Relaxed structures: Zr5AlSn3

In Zr5AlSn3, a fraction x of the Al atoms was replaced by Ga. Every composition used one cell of 18 atoms with 2 of these sites, and the atoms and the lattice relaxed.

Zr5AlSn3 (P63/mcm), relaxed in LDA (CP2K):
{"group": "P6_3/mcm", "cell": {"a": 8.561, "c": 5.779}, "sites": [["Al", "2b", 0, 0, 0], ["Sn", "6g", 0, 0.3848, 0.75], ["Zr", "4d", "1/3", "2/3", 0], ["Zr", "6g", 0, 0.2702, 0.25]]}

Zr10AlGaSn6 (P-31m), relaxed in r2SCAN (VASP):
{"group": "P-31m", "cell": {"a": 8.703, "c": 5.896}, "sites": [["Al", "1a", 0, 0, 0], ["Ga", "1b", 0, 0, 0.5], ["Sn", "6k", 0, 0.3874, 0.7512], ["Zr", "2c", "1/3", "2/3", 0], ["Zr", "2d", "1/3", "2/3", 0.5], ["Zr", "6k", 0, 0.2667, 0.2523]]}

Zr10AlGaSn6 (P-31m), relaxed in PBEsol (GPAW):
{"group": "P-31m", "cell": {"a": 8.61, "c": 5.823}, "sites": [["Al", "1a", 0, 0, 0], ["Ga", "1b", 0, 0, 0.5], ["Sn", "6k", 0, 0.3861, 0.7514], ["Zr", "2c", "1/3", "2/3", 0], ["Zr", "2d", "1/3", "2/3", 0.5], ["Zr", "6k", 0, 0.2688, 0.2527]]}

Zr10AlGaSn6 (P-31m), relaxed in LDA (CP2K):
{"group": "P-31m", "cell": {"a": 8.553, "c": 5.779}, "sites": [["Al", "1a", 0, 0, 0], ["Ga", "1b", 0, 0, 0.5], ["Sn", "6k", 0, 0.3862, 0.7511], ["Zr", "2c", "1/3", "2/3", 0], ["Zr", "2d", "1/3", "2/3", 0.5], ["Zr", "6k", 0, 0.268, 0.2524]]}

Zr5GaSn3 (P63/mcm), relaxed in LDA (CP2K):
{"group": "P6_3/mcm", "cell": {"a": 8.545, "c": 5.78}, "sites": [["Ga", "2b", 0, 0, 0], ["Sn", "6g", 0, 0.3876, 0.75], ["Zr", "4d", "1/3", "2/3", 0], ["Zr", "6g", 0, 0.2659, 0.25]]}
